Computed properties of HfMo3Ga2C2 (P3m1)

This crystal was built from TiMo3Ga2C2 (P3m1) by replacing Ti by Hf.

How was it computed?
Structure relaxed by r2SCAN in our DFT code. Relaxed separately: PBEsol (our DFT code).

Computing times, on virtual CPUs of a shared AMD EPYC server
Method | k-points | One run
r2SCAN (our DFT code) | 14×14×3 | 74 s on 1 CPU
PBEsol (our DFT code) | 14×14×3 | 36 s on 1 CPU
M11-L (VASP) | 14×14×3 | not given
r2SCAN+SOC (our DFT code) | 14×14×3 | 74 s on 2 CPUs
HSE06 (our DFT code) | 11×11×3 | 56 s on 6 CPUs
One run is the wall time to compute the 8-atom cell from scratch, at fixed geometry with those k-points, plus any analysis of its bands, orbitals and charges, which differs between methods.

The formation energy's elemental references include diamond-cubic C. The resistivity is only the part that phonons cause in a perfect, ordered crystal, by the Boltzmann equation with harmonic phonons and no thermal expansion. In tests, half of 74 compounds measured 1.1 to 2 times r2SCAN's value, or 1.2 to 2.1 times PBEsol's, in part from their defects. A quarter measured more, carbides often several times as much, and a few about a third less than was computed. Spin-orbit coupling is left out, and can matter with Hf: in tests with Ta, W, Re, Ir and Pt, leaving it out put the resistivity 4 to 36% low. With a mean free path under about 3 nm a real metal's resistivity begins to saturate. That is left out, and may be why PBEsol puts titanium's and vanadium's about 25% high. Vanadium's is 60% high in r2SCAN, which makes its coupling too strong. The mean over directions is the inverse of the mean conductivity, and is near a polycrystal's value.

Where are the atoms?
Trigonal, P3m1 (No. 156), with a = 3.122 Å, c = 13.142 Å
C 1c (2/3, 1/3, 0.4164), 1c (2/3, 1/3, 0.9023)
Hf 1a (0, 0, 0.0011)
Ga 1a (0, 0, 0.6589), 1b (1/3, 2/3, 0.1737)
Mo 1a (0, 0, 0.3314), 1b (1/3, 2/3, 0.5031), 1b (1/3, 2/3, 0.8161)

What does the calculation predict?
Property | r2SCAN | PBEsol
Formation energy (eV/atom) | −0.345 | −0.362
Volume per atom (Å³) | 13.87 | 13.64
Resistivity from phonons at 300 K (mean over directions), in μΩ cm | 50.5 | 38.4
Bulk modulus (GPa) | n/a | 196

It has no band gap in r2SCAN, and the states at the Fermi level are mainly Mo d. It has none in HSE06 either.

What is known of its stability?
At 0 K, r2SCAN finds no imaginary vibration in a supercell of 400 atoms.